Relaxed structures: YScAl4N6

A uniaxial stress strained YScAl4N6 along [001]. Positive strain is tensile. Indices refer to the conventional cell of the ordered crystal (Pm). The atoms and the rest of the lattice relaxed, so that the only stress is the imposed one.

YScAl4N6 (Pm), -1.2% uniaxial strain along [001], relaxed in PBEsol (VASP):
{"group": "Pm", "cell": {"a": 5.273, "b": 3.052, "c": 7.355, "beta": 90.15}, "sites": [["Al", "1a", 0.1712, 0, 0.8393], ["Al", "1a", 0.4999, 0, 0.5005], ["Al", "1a", 0.8277, 0, 0.1576], ["Al", "1b", 0.6647, 0.5, 0.8353], ["N", "1a", 0.1794, 0, 0.3245], ["N", "1a", 0.5091, 0, 0.989], ["N", "1a", 0.8129, 0, 0.6891], ["N", "1b", 0.3554, 0.5, 0.6793], ["N", "1b", 0.6597, 0.5, 0.3269], ["N", "1b", 0.9852, 0.5, 0.9935], ["Sc", "1b", 0.3361, 0.5, 0.1566], ["Y", "1b", 0.9986, 0.5, 0.5083]]}

YScAl4N6 (Pm), +1.2% uniaxial strain along [001], relaxed in PBEsol (VASP):
{"group": "Pm", "cell": {"a": 5.25, "b": 3.041, "c": 7.534, "beta": 90.16}, "sites": [["Al", "1a", 0.1701, 0, 0.8389], ["Al", "1a", 0.4975, 0, 0.4994], ["Al", "1a", 0.8293, 0, 0.1576], ["Al", "1b", 0.6655, 0.5, 0.8355], ["N", "1a", 0.1782, 0, 0.3243], ["N", "1a", 0.5071, 0, 0.988], ["N", "1a", 0.8185, 0, 0.6918], ["N", "1b", 0.3572, 0.5, 0.6777], ["N", "1b", 0.6592, 0.5, 0.3273], ["N", "1b", 0.9845, 0.5, 0.9949], ["Sc", "1b", 0.3353, 0.5, 0.1565], ["Y", "1b", 0.9977, 0.5, 0.5083]]}

YScAl4N6 (Pm), +2.4% uniaxial strain along [001], relaxed in PBEsol (VASP):
{"group": "Pm", "cell": {"a": 5.243, "b": 3.036, "c": 7.623, "beta": 90.05}, "sites": [["Al", "1a", 0.1701, 0, 0.8386], ["Al", "1a", 0.4924, 0, 0.4974], ["Al", "1a", 0.8292, 0, 0.1573], ["Al", "1b", 0.6662, 0.5, 0.8356], ["N", "1a", 0.18, 0, 0.3258], ["N", "1a", 0.5048, 0, 0.9868], ["N", "1a", 0.8243, 0, 0.6951], ["N", "1b", 0.3597, 0.5, 0.6752], ["N", "1b", 0.6602, 0.5, 0.326], ["N", "1b", 0.9838, 0.5, 0.9968], ["Sc", "1b", 0.3343, 0.5, 0.1566], ["Y", "1b", 0.9952, 0.5, 0.5088]]}

YScAl4N6 (Pm), +2.4% uniaxial strain along [001], other dimensions held, relaxed in PBEsol (VASP):
{"group": "Pm", "cell": {"a": 5.26, "b": 3.046, "c": 7.623, "beta": 90.17}, "sites": [["Al", "1a", 0.1702, 0, 0.8388], ["Al", "1a", 0.4915, 0, 0.4982], ["Al", "1a", 0.8265, 0, 0.1567], ["Al", "1b", 0.6661, 0.5, 0.8354], ["N", "1a", 0.1828, 0, 0.3274], ["N", "1a", 0.5042, 0, 0.9868], ["N", "1a", 0.8245, 0, 0.6949], ["N", "1b", 0.3602, 0.5, 0.675], ["N", "1b", 0.6621, 0.5, 0.3243], ["N", "1b", 0.9836, 0.5, 0.9967], ["Sc", "1b", 0.3335, 0.5, 0.1572], ["Y", "1b", 0.9949, 0.5, 0.5085]]}
